Crystal record: Sr7Ca3 (P-1)

The starting structure is a calculated one from the Alexandria database (agm003291288).

Method
The geometry is from r2SCAN (our DFT code, 500 eV cutoff) under symmetry constraints. Single-point runs followed with the hybrid HSE06 (our DFT code). Values from PBEsol (our DFT code) and the machine-learned potential PET-MAD-S 1.6 follow a separate relaxation.

Computing times, on virtual CPUs of a shared AMD EPYC server
Method | k-points | One run
r2SCAN (our DFT code) | 6×4×3 | 2.2 min on 1 CPU
r2SCAN (VASP) | 6×4×3 | not given
PBEsol (our DFT code) | 6×4×3 | 73 s on 1 CPU
r2SCAN+D3(BJ) (our DFT code) | 6×4×3 | 82 s on 1 CPU
v2-sregTM (VASP) | 6×4×3 | not given
HSE06 (our DFT code) | 6×4×3 | 2.4 min on 6 CPUs
HSE12s (our DFT code) | 6×4×3 | 2.3 min on 6 CPUs
PET-MAD-S 1.6 | n/a | under 1 s on 1 CPU
One run is the wall time to compute the 10-atom cell from scratch, at fixed geometry with those k-points, plus any analysis of its bands, orbitals and charges, which differs between methods.

The relaxed crystal lies within 0.1 Å of the higher symmetry C2/m. In a test of crystals so near a higher symmetry, about one in twenty had stopped over 1 meV per atom short of its minimum. HSE06 tends to make a metal's bands too wide and its moments too large, so a GGA is often nearer to measurement. The density of states is a broadened average over interpolated bands, and can be 20% or more from the value at the Fermi level itself.

Properties
Property | Method and value
Formation energy (eV/atom) | r2SCAN gives 0.012, PBEsol gives 0.010, PET-MAD-S 1.6 gives 0.012
Volume per atom (Å³) | r2SCAN gives 52.33, PBEsol gives 48.32, PET-MAD-S 1.6 gives 52.48
Bulk modulus (GPa) | PBEsol gives 14, PET-MAD-S 1.6 gives 12
Density of states at E_F (states/eV per atom) | r2SCAN gives 1.17, HSE06 gives 1.00, PBEsol gives 1.18
Shear modulus (GPa) | PBEsol gives 6, PET-MAD-S 1.6 gives 11
Debye temperature from elasticity (K) | PBEsol gives 144, PET-MAD-S 1.6 gives 190

It has no band gap in r2SCAN. It has none in HSE06 or HSE12s either.

Stability
At 0 K, PBEsol finds no imaginary vibration at the zone centre.

Structure
data_Sr7Ca3
_symmetry_space_group_name_H-M 'P-1'
_symmetry_Int_Tables_number 2
_cell_length_a 5.866
_cell_length_b 8.442
_cell_length_c 11.166
_cell_angle_alpha 101.07
_cell_angle_beta 105.05
_cell_angle_gamma 90.06
loop_
_atom_site_label
_atom_site_fract_x
_atom_site_fract_y
_atom_site_fract_z
Ca1 0 0.5 0
Ca2 0.2023 0.0983 0.4047
Sr1 0 0 0
Sr2 0.2005 0.604 0.401
Sr3 0.3981 0.1976 0.7963
Sr4 0.5998 0.2999 0.1996